Orthorhombic MgZn3Se3Te from first principles

The starting structure is that of ZnSe (F-43m), with 1/4 of the Zn replaced by Mg and 1/4 of the Se replaced by Te in one ordered arrangement.

PBEsol: plane-wave DFT (VASP), gave the structure
HSE06: hybrid DFT (VASP), relaxed for itself
PET-OMat-S: machine-learned potential, relaxed for itself
r2SCAN-L: meta-GGA DFT (VASP), relaxed for itself

Computing times, on virtual CPUs of a shared Intel Xeon server
Method | k-points | One run
PBEsol (VASP) | 6×4×4 | 1.8 min on 1 CPU
r2SCAN-L (VASP) | 6×4×4 | 3.4 min on 2 CPUs
r2SCAN (VASP) | 6×4×4 | 4.6 min on 2 CPUs
HSEsol (VASP) | 4×2×2 | 3.1 min on 4 CPUs
HSE06 (VASP) | 4×2×2 | 2.7 min on 8 CPUs
PET-OMat-S | n/a | under 1 s on 1 CPU
One run is the wall time to compute the 8-atom cell from scratch, at fixed geometry with those k-points, plus any analysis of its bands, orbitals and charges, which differs between methods. Semilocal runs correct the energies, forces and stresses of HSEsol (VASP) and HSE06 (VASP) for a coarse k-mesh, and a single run's time leaves them out.

Spin-orbit coupling is left out of the properties listed below, though the crystal holds Te. r2SCAN-L is an orbital-free form of r2SCAN, which takes the density's Laplacian in place of the kinetic energy density. r2SCAN-L typically makes a semiconductor's gap 0.8 eV too narrow. The HSE06 k-mesh is coarse, which can put its gap about 0.1 eV off.

Property | PBEsol | HSE06 | PET-OMat-S | r2SCAN-L
Band gap (eV) | 1.13 | 2.12 | n/a | 1.56
Formation energy (eV/atom) | −0.722 | −0.931 | −0.776 | −0.863
Volume per atom (Å³) | 24.72 | 25.36 | 25.93 | 25.05
Bulk modulus (GPa) | 56 | n/a | 49 | n/a
Harmonic-mean electron mass (m_e) | 0.111 | 0.149 | n/a | 0.146
Harmonic-mean hole mass (m_e) | 0.23 | 0.30 | n/a | 0.30
Shear modulus (GPa) | 23 | n/a | 22 | n/a
Debye temperature from elasticity (K) | 247 | n/a | 245 | n/a

In PBEsol the gap is direct; the valence edge is mainly Te p and Se p; the conduction edge is mainly Zn s and Se s.

At 0 K, PBEsol finds no imaginary vibration at the zone centre.

The crystal is orthorhombic (Amm2). Its primitive cell in fractional coordinates:
a, b, c = 4.116, 7.138, 7.138 Å; α, β, γ = 70.54°, 90°, 90°
Mg 0.5 0.9988 0.9988
Zn 0 0.5053 0.9859
Zn 0.5 0.5104 0.5104
Zn 0 0.9859 0.5053
Se 0.5 0.3839 0.8731
Se 0 0.868 0.868
Se 0.5 0.8731 0.3839
Te 0 0.3746 0.3746

Mg has 4 Se at 2.56 to 2.59 Å.